Relaxed structures: NaNCO

In NaNCO, every O atom was replaced by S or Se. Each began in the structure of NaNCO, and the atoms and the lattice relaxed within its symmetry.

NaNCO (R3m), relaxed in PBEsol (Quantum ESPRESSO):
{"group": "R3m", "cell": {"a": 3.62, "c": 15.094}, "sites": [["C", "3a", 0, 0, 0.9992], ["N", "3a", 0, 0, 0.0783], ["Na", "3a", 0, 0, 0.4943], ["O", "3a", 0, 0, 0.9182]]}

NaNCO (R3m), relaxed in WC (GPAW):
{"group": "R3m", "cell": {"a": 3.63, "c": 15.089}, "sites": [["C", "3a", 0, 0, 0.9993], ["N", "3a", 0, 0, 0.0781], ["Na", "3a", 0, 0, 0.4943], ["O", "3a", 0, 0, 0.9183]]}

NaNCS (R3m), relaxed in PBEsol (Quantum ESPRESSO):
{"group": "R3m", "cell": {"a": 4.058, "c": 16.526}, "sites": [["C", "3a", 0, 0, 0.0118], ["N", "3a", 0, 0, 0.0841], ["Na", "3a", 0, 0, 0.4801], ["S", "3a", 0, 0, 0.914]]}

NaNCS (R3m), relaxed in WC (GPAW):
{"group": "R3m", "cell": {"a": 4.072, "c": 16.505}, "sites": [["C", "3a", 0, 0, 0.9881], ["N", "3a", 0, 0, 0.916], ["Na", "3a", 0, 0, 0.5196], ["S", "3a", 0, 0, 0.0863]]}

NaNCSe (R3m), unstable to distortion according to a learned potential, relaxed in PBEsol (Quantum ESPRESSO):
{"group": "R3m", "cell": {"a": 4.207, "c": 16.899}, "sites": [["C", "3a", 0, 0, 0.9843], ["N", "3a", 0, 0, 0.9137], ["Na", "3a", 0, 0, 0.5232], ["Se", "3a", 0, 0, 0.0888]]}

NaNCSe (R3m), unstable to distortion according to a learned potential, relaxed in WC (GPAW):
{"group": "R3m", "cell": {"a": 4.224, "c": 16.883}, "sites": [["C", "3a", 0, 0, 0.9843], ["N", "3a", 0, 0, 0.914], ["Na", "3a", 0, 0, 0.5226], ["Se", "3a", 0, 0, 0.0892]]}
